Relaxed structures: MnAu3Ga

In MnAu3Ga, the spins of the Mn atoms were started parallel, alternating in sign from one plane of Mn to the next, or absent. Indices refer to the conventional cell of the ordered crystal (P21/m). The atoms, the lattice and the sizes of the moments relaxed in each state.

MnAu3Ga (P21/m), spins ferromagnetic, relaxed in PBEsol:
{"group": "P2_1/m", "cell": {"a": 4.756, "b": 4.684, "c": 7.557, "beta": 107.9}, "sites": [["Au", "2e", 0.0952, 0.25, 0.1074], ["Au", "2e", 0.2952, 0.25, 0.4983], ["Au", "2e", 0.4837, 0.25, 0.8868], ["Ga", "2e", 0.3011, 0.75, 0.7005], ["Mn", "2e", 0.1072, 0.75, 0.2973]]}

MnAu3Ga (P21/m), spins ferromagnetic, relaxed in HSE06:
{"group": "P2_1/m", "cell": {"a": 4.894, "b": 4.775, "c": 7.633, "beta": 108.41}, "sites": [["Au", "2e", 0.0997, 0.25, 0.109], ["Au", "2e", 0.2969, 0.25, 0.5017], ["Au", "2e", 0.4907, 0.25, 0.8904], ["Ga", "2e", 0.3071, 0.75, 0.711], ["Mn", "2e", 0.1016, 0.75, 0.2977]]}

MnAu3Ga (P21/m), spins alternating (010) planes, relaxed in PBEsol:
{"group": "P2_1/m", "cell": {"a": 4.774, "b": 4.705, "c": 7.537, "beta": 108.42}, "sites": [["Au", "2e", 0.013, 0.25, 0.113], ["Au", "2e", 0.206, 0.25, 0.5017], ["Au", "2e", 0.4005, 0.25, 0.8933], ["Ga", "2e", 0.2005, 0.75, 0.2971], ["Mn", "2e", 0.3934, 0.75, 0.7004]]}

MnAu3Ga (P21/m), spins alternating (010) planes, relaxed in HSE06:
{"group": "P2_1/m", "cell": {"a": 4.882, "b": 4.795, "c": 7.629, "beta": 108.39}, "sites": [["Au", "2e", 0.0094, 0.25, 0.6096], ["Au", "2e", 0.2046, 0.25, 0.9989], ["Au", "2e", 0.3991, 0.25, 0.391], ["Ga", "2e", 0.1934, 0.75, 0.7886], ["Mn", "2e", 0.3964, 0.75, 0.2015]]}

MnAu3Ga (P21/m), no spin, relaxed in PBEsol:
{"group": "P2_1/m", "cell": {"a": 4.776, "b": 4.47, "c": 7.514, "beta": 106.74}, "sites": [["Au", "2e", 0.1043, 0.25, 0.1019], ["Au", "2e", 0.3221, 0.25, 0.4911], ["Au", "2e", 0.4964, 0.25, 0.8793], ["Ga", "2e", 0.2428, 0.75, 0.68], ["Mn", "2e", 0.0807, 0.75, 0.3021]]}

MnAu3Ga (P21/m), no spin, relaxed in HSE06:
{"group": "P2_1/m", "cell": {"a": 4.989, "b": 4.49, "c": 7.442, "beta": 105.57}, "sites": [["Au", "2e", 0.1009, 0.25, 0.1034], ["Au", "2e", 0.3274, 0.25, 0.4902], ["Au", "2e", 0.492, 0.25, 0.8817], ["Ga", "2e", 0.2397, 0.75, 0.6859], ["Mn", "2e", 0.0843, 0.75, 0.3163]]}
